Mo2BSn (P63/mmc)

This crystal was modelled from Mo2BGe (P63/mmc) by replacing Ge by Sn.

How was it computed?
The DFT code relaxed the cell in r2SCAN, with the DFT code's soft PAW datasets, plane waves to 500 eV, Gaussian smearing of 0.1 eV. A copy was also relaxed with PBEsol.

Computing times, on virtual CPUs of a shared AMD EPYC server
Method | k-points | One run
r2SCAN | 13×13×3 | 30 s on 1 CPU
PBEsol | 13×13×3 | 17 s on 1 CPU
r2SCAN+SOC | 13×13×3 | 73 s on 1 CPU
HSE06 | 11×11×3 | 28 s on 6 CPUs
One run is the wall time to compute the 8-atom cell from scratch, at fixed geometry with those k-points, plus any analysis of its bands, orbitals and charges, which differs between methods.

The resistivity is only the part that phonons cause in a perfect, ordered crystal, by the Boltzmann equation with harmonic phonons and no thermal expansion. In tests, half of 74 compounds measured 1.1 to 2 times r2SCAN's value, or 1.2 to 2.1 times PBEsol's, in part from their defects. A quarter measured more, carbides often several times as much, and a few about a third less than was computed. The mean over directions is the inverse of the mean conductivity, and is near a polycrystal's value.

Where are the atoms?
The crystal is hexagonal (P63/mmc). Its primitive cell in POSCAR format:
Mo2BSn
1.0
3.2175 0 0
-1.6087 2.7864 0
0 0 13.3829
B Sn Mo
2 2 4
Direct
0 0 0
0 0 0.5
0.3333 0.6667 0.25
0.6667 0.3333 0.75
0.3333 0.6667 0.586
0.6667 0.3333 0.414
0.6667 0.3333 0.086
0.3333 0.6667 0.914

What does the calculation predict?
Formation energy (eV/atom): r2SCAN gives −0.101, PBEsol gives −0.160
Volume per atom (Å³): r2SCAN gives 15.00, PBEsol gives 14.73
Resistivity from phonons at 300 K (mean over directions), in μΩ cm: r2SCAN gives 35.6, PBEsol gives 31.9
Bulk modulus (GPa): PBEsol gives 187

It has no band gap in r2SCAN, and the states at the Fermi level are mainly Mo d. It has none in HSE06 either.

What is known of its stability?
At 0 K, r2SCAN finds no imaginary vibration in a supercell of 400 atoms.